Relaxed structures: HfZr3Se8

Sheets with different numbers of (0001) layers were taken from layered HfZr3Se8, stacked as in the bulk. Each sheet stands free in vacuum, and its atoms and in-plane lattice relaxed.

A sheet of HfZr3Se8 (P-3m1), 1 layer, relaxed in PBE+D3(BJ):
12
Lattice="7.5154 0 0 -3.7577 6.5085 0 0 0 16.1998" pbc="T T F"
Se 1.879 1.085 6.511
Se 5.637 1.099 6.515
Se -0.012 4.332 6.515
Se 3.77 4.332 6.515
Zr 0 0 8.1
Zr 3.758 0 8.1
Hf -1.879 3.254 8.1
Zr 1.879 3.254 8.1
Se -0.012 2.176 9.685
Se 3.77 2.176 9.685
Se -1.879 5.41 9.685
Se 1.879 5.424 9.689

A sheet of HfZr3Se8 (P-3m1), 2 layers, relaxed in PBE+D3(BJ):
24
Lattice="7.4989 0 0 -3.7494 6.4942 0 0 0 22.2455" pbc="T T F"
Se 1.875 1.082 6.503
Se 5.624 1.095 6.505
Se -0.011 4.323 6.505
Se 3.76 4.323 6.505
Zr 0.001 0 8.097
Zr 3.749 0 8.097
Hf -1.875 3.247 8.088
Zr 1.875 3.247 8.097
Se -0.013 2.172 9.679
Se 3.762 2.172 9.679
Se -1.875 5.397 9.679
Se 1.875 5.412 9.686
Se 1.875 1.082 12.559
Se 5.624 1.097 12.566
Se -0.013 4.322 12.566
Se 3.762 4.322 12.566
Zr -0.001 0 14.149
Zr 3.75 0 14.149
Zr 1.875 3.248 14.149
Hf -1.875 3.247 14.158
Se -0.011 2.171 15.74
Se 3.76 2.171 15.74
Se -1.875 5.4 15.74
Se 1.875 5.412 15.743

A sheet of HfZr3Se8 (P-3m1), 3 layers, relaxed in PBE+D3(BJ):
36
Lattice="7.4933 0 0 -3.7466 6.4894 0 0 0 28.2911" pbc="T T F"
Se 1.873 1.082 6.504
Se 5.62 1.094 6.507
Se -0.011 4.32 6.507
Se 3.757 4.32 6.507
Zr 0.001 0 8.1
Zr 3.746 0 8.1
Hf -1.873 3.245 8.09
Zr 1.873 3.244 8.1
Se -0.013 2.17 9.683
Se 3.759 2.17 9.683
Se -1.873 5.393 9.683
Se 1.873 5.408 9.69
Se 1.873 1.082 12.554
Se 5.62 1.095 12.56
Se -0.012 4.32 12.56
Se 3.758 4.32 12.56
Zr 0 0 14.146
Zr 3.747 0 14.146
Hf -1.873 3.245 14.146
Zr 1.873 3.245 14.146
Se -0.012 2.17 15.731
Se 3.758 2.17 15.731
Se -1.873 5.394 15.731
Se 1.873 5.408 15.737
Se 1.873 1.082 18.601
Se 5.62 1.096 18.608
Se -0.013 4.319 18.608
Se 3.759 4.319 18.608
Zr 3.747 0 20.191
Zr 7.493 0 20.191
Hf -1.873 3.245 20.201
Zr 1.873 3.245 20.191
Se -0.011 2.169 21.784
Se 3.757 2.169 21.784
Se -1.873 5.396 21.784
Se 1.873 5.408 21.787
